Relaxed structures: Fe8Al

In Fe8Al, every Fe atom was replaced by Cr, Ru or Os. Each began in the structure of Fe8Al, and the atoms and the lattice relaxed within its symmetry.

Ru8Al (I4/mmm), unstable to distortion according to a learned potential, relaxed in r2SCAN (VASP):
{"group": "I4/mmm", "cell": {"a": 9.427, "c": 2.804}, "sites": [["Al", "2a", 0, 0, 0], ["Ru", "8h", 0.1561, 0.1561, 0.5], ["Ru", "8i", 0, 0.3343, 0]]}

Os8Al (I4/mmm), unstable to distortion according to a learned potential, relaxed in r2SCAN (VASP):
{"group": "I4/mmm", "cell": {"a": 9.582, "c": 2.807}, "sites": [["Al", "2a", 0, 0, 0], ["Os", "8h", 0.1542, 0.1542, 0.5], ["Os", "8i", 0, 0.334, 0]]}

Os8Al (I4/mmm), held on the lattice of Fe8Al, relaxed in PBEsol (Quantum ESPRESSO):
{"group": "I4/mmm", "cell": {"a": 8.423, "c": 2.802}, "sites": [["Al", "2a", 0, 0, 0], ["Os", "8h", 0.1585, 0.1585, 0.5], ["Os", "8i", 0, 0.3347, 0]]}

Os8Al (I4/mmm), held on the lattice of Fe8Al, relaxed in r2SCAN (VASP):
{"group": "I4/mmm", "cell": {"a": 8.525, "c": 2.949}, "sites": [["Al", "2a", 0, 0, 0], ["Os", "8h", 0.1597, 0.1597, 0.5], ["Os", "8i", 0, 0.3361, 0]]}
